Relaxed structures: K2CaBr4

Films of K2CaBr4 with (100) faces were cut to different thicknesses. Each has the bulk's composition, and bare surfaces. Indices refer to the conventional cell of the ordered crystal (C2/m). The in-plane lattice was held at the bulk's, and all atoms relaxed.

K2CaBr4 (C2/m), relaxed in HSE06 (our DFT code):
{"group": "C2/m", "cell": {"a": 14.558, "b": 4.301, "c": 9.049, "beta": 120.4}, "sites": [["Br", "4i", 0.0511, 0, 0.349], ["Br", "4i", 0.156, 0.5, 0.0746], ["Ca", "2a", 0, 0, 0], ["K", "4i", 0.1441, 0.5, 0.6842]]}

K2CaBr4 (C2/m), relaxed in PBEsol (GPAW):
{"group": "C2/m", "cell": {"a": 13.907, "b": 4.233, "c": 8.889, "beta": 119.12}, "sites": [["Br", "4i", 0.0559, 0, 0.3515], ["Br", "4i", 0.1586, 0.5, 0.0687], ["Ca", "2a", 0, 0, 0], ["K", "4i", 0.1458, 0.5, 0.6801]]}

K2CaBr4 (C2/m), relaxed in LDA (our DFT code):
{"group": "C2/m", "cell": {"a": 13.242, "b": 4.159, "c": 8.7, "beta": 118.4}, "sites": [["Br", "4i", 0.0615, 0, 0.3546], ["Br", "4i", 0.1616, 0.5, 0.0659], ["Ca", "2a", 0, 0, 0], ["K", "4i", 0.1476, 0.5, 0.6764]]}

K2CaBr4 (C2/m), relaxed in r2SCAN+D3(BJ)-ATM (our DFT code):
{"group": "C2/m", "cell": {"a": 13.686, "b": 4.274, "c": 8.933, "beta": 118.79}, "sites": [["Br", "4i", 0.0617, 0, 0.3535], ["Br", "4i", 0.1597, 0.5, 0.0661], ["Ca", "2a", 0, 0, 0], ["K", "4i", 0.148, 0.5, 0.6766]]}

The (100) surface of K2CaBr4 (C2/m), 6.1 Å film, relaxed in HSE06 (our DFT code):
7
Lattice="9.0496 0 0 0 4.3007 0 0 0 16.8575" pbc="T T F"
Br 2.874 0 6.541
K 8.774 0 6.852
Br 6.342 2.15 7.603
Ca 3.496 2.15 8.429
Br 0.651 2.15 9.255
K 7.268 0 10.005
Br 4.118 0 10.317

The (100) surface of K2CaBr4 (C2/m), 6.1 Å film, relaxed in PBEsol (GPAW):
7
Lattice="8.8882 0 0 0 4.2335 0 0 0 16.8575" pbc="T T F"
Br 2.842 0 6.544
K 8.626 0 6.873
Br 6.234 2.117 7.616
Ca 3.434 2.117 8.429
Br 0.633 2.117 9.241
K 7.13 0 9.984
Br 4.025 0 10.313

The (100) surface of K2CaBr4 (C2/m), 6.1 Å film, relaxed in r2SCAN (our DFT code):
7
Lattice="8.9984 0 0 0 4.282 0 0 0 16.8575" pbc="T T F"
Br 2.868 0 6.538
K 8.721 0 6.858
Br 6.302 2.141 7.608
Ca 3.476 2.141 8.429
Br 0.651 2.141 9.25
K 7.231 0 10
Br 4.085 0 10.32

The (100) surface of K2CaBr4 (C2/m), 6.1 Å film, relaxed in LDA (our DFT code):
7
Lattice="8.7051 0 0 0 4.1578 0 0 0 16.8575" pbc="T T F"
Br 2.787 0 6.574
K 8.444 0 6.913
Br 6.109 2.079 7.63
Ca 3.363 2.079 8.429
Br 0.617 2.079 9.228
K 6.987 0 9.944
Br 3.939 0 10.284

The (100) surface of K2CaBr4 (C2/m), 6.1 Å film, relaxed in r2SCAN+D3(BJ)-ATM (our DFT code):
7
Lattice="8.9369 0 0 0 4.2736 0 0 0 16.8575" pbc="T T F"
Br 2.854 0 6.537
K 8.655 0 6.856
Br 6.261 2.137 7.602
Ca 3.453 2.137 8.429
Br 0.645 2.137 9.255
K 7.187 0 10.002
Br 4.052 0 10.321

The (100) surface of K2CaBr4 (C2/m), 12.2 Å film, relaxed in HSE06 (our DFT code):
14
Lattice="9.0496 0 0 0 4.3007 0 0 0 22.9641" pbc="T T F"
Br 3.018 0 6.394
K 8.926 0 7.093
Br 6.595 2.15 7.785
Ca 3.738 2.15 8.208
Br 1.004 2.15 9.375
Br 4.209 0 10.171
K 7.575 0 10.582
K 2.913 2.15 12.382
Br 6.279 2.15 12.793
Br 0.435 0 13.589
Ca 6.75 0 14.756
Br 3.893 0 15.179
K 1.563 2.15 15.871
Br 7.471 2.15 16.57

The (100) surface of K2CaBr4 (C2/m), 12.2 Å film, relaxed in PBEsol (GPAW):
14
Lattice="8.8882 0 0 0 4.2335 0 0 0 22.9641" pbc="T T F"
Br 3.003 0 6.46
K 8.807 0 7.173
Br 6.52 2.117 7.889
Ca 3.692 2.117 8.279
Br 1.003 2.117 9.432
Br 4.153 0 10.222
K 7.452 0 10.585
K 2.85 2.117 12.379
Br 6.149 2.117 12.742
Br 0.41 0 13.532
Ca 6.609 0 14.685
Br 3.782 0 15.075
K 1.495 2.117 15.791
Br 7.298 2.117 16.504

The (100) surface of K2CaBr4 (C2/m), 12.2 Å film, relaxed in r2SCAN (our DFT code):
14
Lattice="8.9984 0 0 0 4.282 0 0 0 22.9641" pbc="T T F"
Br 3.026 0 6.437
K 8.893 0 7.135
Br 6.57 2.141 7.843
Ca 3.723 2.141 8.262
Br 1.002 2.141 9.419
Br 4.188 0 10.216
K 7.537 0 10.567
K 2.892 2.141 12.397
Br 6.242 2.141 12.748
Br 0.429 0 13.545
Ca 6.706 0 14.702
Br 3.86 0 15.121
K 1.536 2.141 15.829
Br 7.404 2.141 16.527

The (100) surface of K2CaBr4 (C2/m), 12.2 Å film, relaxed in LDA (our DFT code):
14
Lattice="8.7051 0 0 0 4.1578 0 0 0 22.9641" pbc="T T F"
Br 2.95 0 6.592
K 8.639 0 7.311
Br 6.403 2.079 8.02
Ca 3.62 2.079 8.387
Br 0.982 2.079 9.529
Br 4.072 0 10.294
K 7.308 0 10.595
K 2.781 2.079 12.369
Br 6.017 2.079 12.67
Br 0.402 0 13.435
Ca 6.469 0 14.577
Br 3.687 0 14.944
K 1.45 2.079 15.653
Br 7.14 2.079 16.372

The (100) surface of K2CaBr4 (C2/m), 12.2 Å film, relaxed in r2SCAN+D3(BJ)-ATM (our DFT code):
14
Lattice="8.9369 0 0 0 4.2736 0 0 0 22.9641" pbc="T T F"
Br 3.005 0 6.467
K 8.828 0 7.163
Br 6.524 2.137 7.87
Ca 3.691 2.137 8.294
Br 0.987 2.137 9.454
Br 4.158 0 10.239
K 7.491 0 10.569
K 2.867 2.137 12.395
Br 6.2 2.137 12.725
Br 0.434 0 13.51
Ca 6.667 0 14.67
Br 3.834 0 15.095
K 1.53 2.137 15.801
Br 7.353 2.137 16.497

The (100) surface of K2CaBr4 (C2/m), 18.3 Å film, relaxed in HSE06 (our DFT code):
21
Lattice="9.0496 0 0 0 4.3007 0 0 0 29.0707" pbc="T T F"
Br 2.897 0 6.337
K 8.78 0 6.899
Br 6.407 2.15 7.647
Ca 3.553 2.15 8.179
Br 0.804 2.15 9.188
Br 4.032 0 10.166
K 7.401 0 10.256
K 3.022 2.15 12.627
Br 6.494 2.15 12.607
Br 0.72 0 13.852
Ca 6.992 0 14.535
Br 4.215 0 15.219
K 1.913 2.15 16.444
Br 7.491 2.15 16.464
K 6.584 0 18.814
Br 0.904 0 18.905
Br 4.132 2.15 19.883
Ca 1.382 2.15 20.891
Br 7.578 2.15 21.423
K 5.205 0 22.172
Br 2.038 0 22.734

The (100) surface of K2CaBr4 (C2/m), 18.3 Å film, relaxed in PBEsol (GPAW):
21
Lattice="8.8882 0 0 0 4.2335 0 0 0 29.0707" pbc="T T F"
Br 2.791 0 6.454
K 8.566 0 7.018
Br 6.24 2.117 7.77
Ca 3.423 2.117 8.295
Br 0.718 2.117 9.292
Br 3.908 0 10.265
K 7.212 0 10.313
Br 6.346 2.117 12.625
K 2.97 2.117 12.678
Br 0.72 0 13.853
Ca 6.868 0 14.535
Br 4.127 0 15.218
K 1.877 2.117 16.393
Br 7.389 2.117 16.446
Br 0.939 0 18.805
K 6.524 0 18.758
Br 4.13 2.117 19.778
Ca 1.424 2.117 20.775
Br 7.496 2.117 21.301
K 5.17 0 22.053
Br 2.056 0 22.617

The (100) surface of K2CaBr4 (C2/m), 18.3 Å film, relaxed in r2SCAN (our DFT code):
21
Lattice="8.9984 0 0 0 4.282 0 0 0 29.0707" pbc="T T F"
Br 2.866 0 6.425
K 8.711 0 6.993
Br 6.354 2.141 7.737
Ca 3.515 2.141 8.274
Br 0.785 2.141 9.299
Br 4.003 0 10.252
K 7.362 0 10.315
Br 6.429 2.141 12.619
K 3.004 2.141 12.659
Br 0.714 0 13.812
Ca 6.953 0 14.535
Br 4.194 0 15.258
K 1.904 2.141 16.412
Br 7.477 2.141 16.452
Br 0.904 0 18.819
K 6.544 0 18.756
Br 4.122 2.141 19.771
Ca 1.393 2.141 20.797
Br 7.552 2.141 21.334
K 5.195 0 22.077
Br 2.041 0 22.645

The (100) surface of K2CaBr4 (C2/m), 18.3 Å film, relaxed in LDA (our DFT code):
21
Lattice="8.7051 0 0 0 4.1578 0 0 0 29.0707" pbc="T T F"
Br 3.148 0 6.787
K 0.124 0 7.44
Br 6.574 2.079 8.161
Ca 3.794 2.079 8.596
Br 1.147 2.079 9.683
Br 4.215 0 10.507
K 7.513 0 10.657
K 2.958 2.079 12.695
Br 6.243 2.079 12.688
Br 0.717 0 13.763
Ca 6.726 0 14.535
Br 4.031 0 15.308
K 1.789 2.079 16.376
Br 7.209 2.079 16.383
K 5.939 0 18.414
Br 0.532 0 18.564
Br 3.601 2.079 19.388
Ca 0.953 2.079 20.474
Br 6.878 2.079 20.909
K 4.624 0 21.631
Br 1.599 0 22.284

The (100) surface of K2CaBr4 (C2/m), 18.3 Å film, relaxed in r2SCAN+D3(BJ)-ATM (our DFT code):
21
Lattice="8.9369 0 0 0 4.2736 0 0 0 29.0707" pbc="T T F"
Br 3.155 0 6.568
K 0.033 0 7.194
Br 6.647 2.137 7.922
Ca 3.815 2.137 8.412
Br 1.103 2.137 9.51
Br 4.259 0 10.359
K 7.642 0 10.522
K 3.011 2.137 12.635
Br 6.402 2.137 12.654
Br 0.714 0 13.735
Ca 6.905 0 14.535
Br 4.16 0 15.336
K 1.863 2.137 16.436
Br 7.409 2.137 16.416
K 6.169 0 18.549
Br 0.615 0 18.711
Br 3.771 2.137 19.561
Ca 1.059 2.137 20.659
Br 7.164 2.137 21.149
K 4.841 0 21.877
Br 1.719 0 22.503
